Relaxed structures: AuInSeTe

A uniaxial stress strained AuInSeTe along [0001]. Positive strain is tensile. Indices refer to the conventional cell of the ordered crystal (R3m). The atoms and the rest of the lattice relaxed, so that the only stress is the imposed one.

AuInSeTe (R3m), relaxed in PBE (GPAW):
{"group": "R3m", "cell": {"a": 4.533, "c": 21.68}, "sites": [["Au", "3a", 0, 0, 0.9865], ["In", "3a", 0, 0, 0.5034], ["Se", "3a", 0, 0, 0.1261], ["Te", "3a", 0, 0, 0.634]]}

AuInSeTe (R3m), +0.8% uniaxial strain along [0001], relaxed in PBE (GPAW):
{"group": "R3m", "cell": {"a": 4.531, "c": 21.866}, "sites": [["Au", "3a", 0, 0, 0.9854], ["In", "3a", 0, 0, 0.504], ["Se", "3a", 0, 0, 0.1269], ["Te", "3a", 0, 0, 0.6337]]}

AuInSeTe (R3m), +1.6% uniaxial strain along [0001], relaxed in PBE (GPAW):
{"group": "R3m", "cell": {"a": 4.531, "c": 22.04}, "sites": [["Au", "3a", 0, 0, 0.0163], ["In", "3a", 0, 0, 0.4953], ["Se", "3a", 0, 0, 0.872], ["Te", "3a", 0, 0, 0.3664]]}

AuInSeTe (R3m), +2.4% uniaxial strain along [0001], relaxed in PBE (GPAW):
{"group": "R3m", "cell": {"a": 4.531, "c": 22.213}, "sites": [["Au", "3a", 0, 0, 0.0179], ["In", "3a", 0, 0, 0.4947], ["Se", "3a", 0, 0, 0.8708], ["Te", "3a", 0, 0, 0.3666]]}

AuInSeTe (R3m), +2.4% uniaxial strain along [0001], other dimensions held, relaxed in PBE (GPAW):
{"group": "R3m", "cell": {"a": 4.533, "c": 22.213}, "sites": [["Au", "3a", 0, 0, 0.982], ["In", "3a", 0, 0, 0.5054], ["Se", "3a", 0, 0, 0.1292], ["Te", "3a", 0, 0, 0.6334]]}
